Relaxed structures: Ta2NbN3

The outermost plane of N on both faces of a (10-10) film of Ta2NbN3 was replaced by C or P. The film has 12 atoms in its cell. They relaxed, at the in-plane lattice that an earlier step gave it.

A (10-10) film of Ta2NbN3, about 9 Å thick (on the ordered crystal's own axes), relaxed in PBEsol (Quantum ESPRESSO):
12
Lattice="5.1837 0 0 0 2.8948 0 0 0 21.0331" pbc="T T F"
N 3.773 0 6.486
Ta 5.013 1.447 6.934
Nb 2.599 0 8.181
N 0.574 0 8.333
Ta 0.001 1.447 9.809
N 3.591 0 9.991
N 0.999 0 11.042
Ta 2.592 1.447 11.225
N 3.166 0 12.7
Nb 0.007 0 12.853
Ta 2.421 1.447 14.099
N 1.181 0 14.547

A (10-10) film of Ta2NbN3, about 9 Å thick (on the ordered crystal's own axes), with C for the outermost N, relaxed in PBEsol (Quantum ESPRESSO):
12
Lattice="5.1837 0 0 0 2.8948 0 0 0 21.0661" pbc="T T F"
C 3.635 0 6.505
Ta 4.972 1.447 6.874
N 0.596 0 8.293
Nb 2.621 0 8.279
Ta 0.059 1.447 9.792
N 3.669 0 10.055
N 1.077 0 11.011
Ta 2.651 1.447 11.274
Nb 0.029 0 12.787
N 3.188 0 12.773
Ta 2.38 1.447 14.192
C 1.043 0 14.561

A (10-10) film of Ta2NbN3, about 9 Å thick (on the ordered crystal's own axes), with P for the outermost N, relaxed in PBEsol (Quantum ESPRESSO):
12
Lattice="5.1837 0 0 0 2.8948 0 0 0 21.0661" pbc="T T F"
P 3.403 0 5.752
Ta 5.111 1.447 6.923
N 0.62 0 8.301
Nb 2.657 0 8.255
Ta 0.077 1.447 9.801
N 3.684 0 10.039
N 1.092 0 11.027
Ta 2.669 1.447 11.265
Nb 0.065 0 12.811
N 3.211 0 12.765
Ta 2.519 1.447 14.143
P 0.811 0 15.314
